Relaxed structures: Cd2SSe

The S and Se atoms of Cd2SSe were arranged in different patterns on the sites that they share. All patterns used one cell of 16 atoms with 8 of these sites, and the atoms and the lattice relaxed.

Cd2SSe (I212121), relaxed in LDA (CP2K):
{"group": "I2_12_12_1", "cell": {"a": 5.921, "b": 5.921, "c": 23.648}, "sites": [["Cd", "4a", 0.243, 0, 0.25], ["Cd", "4b", 0.25, 0.0187, 0], ["Cd", "8d", 0.2371, 0.4942, 0.375], ["S", "4c", 0, 0.25, 0.0636], ["S", "4c", 0, 0.25, 0.3114], ["Se", "4c", 0, 0.25, 0.5613], ["Se", "4c", 0, 0.25, 0.8137]]}

Cd2SSe (P-4m2), P-4m2 order with 67% unlike pairs, relaxed in r2SCAN (VASP):
{"group": "P-4m2", "cell": {"a": 4.251, "c": 6.006}, "sites": [["Cd", "2g", 0, 0.5, 0.7619], ["S", "1a", 0, 0, 0], ["Se", "1c", 0.5, 0.5, 0.5]]}

Cd2SSe (P-4m2), P-4m2 order with 67% unlike pairs, relaxed in PBEsol (Quantum ESPRESSO):
{"group": "P-4m2", "cell": {"a": 4.216, "c": 5.96}, "sites": [["Cd", "2g", 0, 0.5, 0.7622], ["S", "1a", 0, 0, 0], ["Se", "1c", 0.5, 0.5, 0.5]]}

Cd2SSe (P-4m2), P-4m2 order with 67% unlike pairs, relaxed in LDA (CP2K):
{"group": "P-4m2", "cell": {"a": 4.186, "c": 5.916}, "sites": [["Cd", "2g", 0, 0.5, 0.7612], ["S", "1a", 0, 0, 0], ["Se", "1c", 0.5, 0.5, 0.5]]}

Cd2SSe (C2), relaxed in r2SCAN (VASP):
{"group": "C2", "cell": {"a": 8.503, "b": 24.013, "c": 6.013, "beta": 135.0}, "sites": [["Cd", "4c", 0.24, 0.7495, 0.4858], ["Cd", "4c", 0.241, 0.9995, 0.4949], ["Cd", "4c", 0.2445, 0.3806, 0.9943], ["Cd", "4c", 0.2496, 0.1243, 0.986], ["S", "2a", 0, 0.4411, 0], ["S", "2a", 0, 0.6868, 0], ["S", "2a", 0, 0.9391, 0], ["S", "2b", 0, 0.0618, 0.5], ["Se", "2a", 0, 0.187, 0], ["Se", "2b", 0, 0.314, 0.5], ["Se", "2b", 0, 0.562, 0.5], ["Se", "2b", 0, 0.8161, 0.5]]}

Cd2SSe (C2), relaxed in PBEsol (Quantum ESPRESSO):
{"group": "C2", "cell": {"a": 8.433, "b": 23.82, "c": 5.963, "beta": 134.99}, "sites": [["Cd", "4c", 0.2362, 0.6257, 0.9857], ["Cd", "4c", 0.2457, 0.5005, 0.4854], ["Cd", "4c", 0.2461, 0.7505, 0.5054], ["Cd", "4c", 0.2497, 0.3693, 0.994], ["S", "2a", 0, 0.3109, 0], ["S", "2a", 0, 0.5632, 0], ["S", "2a", 0, 0.8088, 0], ["S", "2b", 0, 0.6882, 0.5], ["Se", "2a", 0, 0.063, 0], ["Se", "2b", 0, 0.188, 0.5], ["Se", "2b", 0, 0.436, 0.5], ["Se", "2b", 0, 0.9338, 0.5]]}

Cd2SSe (C2), relaxed in LDA (CP2K):
{"group": "C2", "cell": {"a": 8.373, "b": 23.649, "c": 5.921, "beta": 135.0}, "sites": [["Cd", "4c", 0.2401, 0.2496, 0.9864], ["Cd", "4c", 0.2411, 0.4996, 0.9945], ["Cd", "4c", 0.2442, 0.8804, 0.494], ["Cd", "4c", 0.2496, 0.6245, 0.4867], ["S", "2a", 0, 0.5619, 0], ["S", "2b", 0, 0.1869, 0.5], ["S", "2b", 0, 0.4389, 0.5], ["S", "2b", 0, 0.9411, 0.5], ["Se", "2a", 0, 0.0621, 0], ["Se", "2a", 0, 0.3161, 0], ["Se", "2a", 0, 0.8138, 0], ["Se", "2b", 0, 0.6871, 0.5]]}

Cd2SSe (P-4m2), P-4m2 order with 33% unlike pairs, relaxed in r2SCAN (VASP):
{"group": "P-4m2", "cell": {"a": 4.254, "c": 11.997}, "sites": [["Cd", "1a", 0, 0, 0], ["Cd", "1d", 0, 0, 0.5], ["Cd", "2f", 0.5, 0.5, 0.2626], ["S", "2g", 0, 0.5, 0.3815], ["Se", "2g", 0, 0.5, 0.8687]]}

Cd2SSe (P-4m2), P-4m2 order with 33% unlike pairs, relaxed in PBEsol (Quantum ESPRESSO):
{"group": "P-4m2", "cell": {"a": 4.218, "c": 11.906}, "sites": [["Cd", "1a", 0, 0, 0], ["Cd", "1d", 0, 0, 0.5], ["Cd", "2f", 0.5, 0.5, 0.2628], ["S", "2g", 0, 0.5, 0.3815], ["Se", "2g", 0, 0.5, 0.8686]]}

Cd2SSe (P-4m2), P-4m2 order with 33% unlike pairs, relaxed in LDA (CP2K):
{"group": "P-4m2", "cell": {"a": 4.189, "c": 11.82}, "sites": [["Cd", "1a", 0, 0, 0], ["Cd", "1d", 0, 0, 0.5], ["Cd", "2f", 0.5, 0.5, 0.2618], ["S", "2g", 0, 0.5, 0.381], ["Se", "2g", 0, 0.5, 0.8691]]}
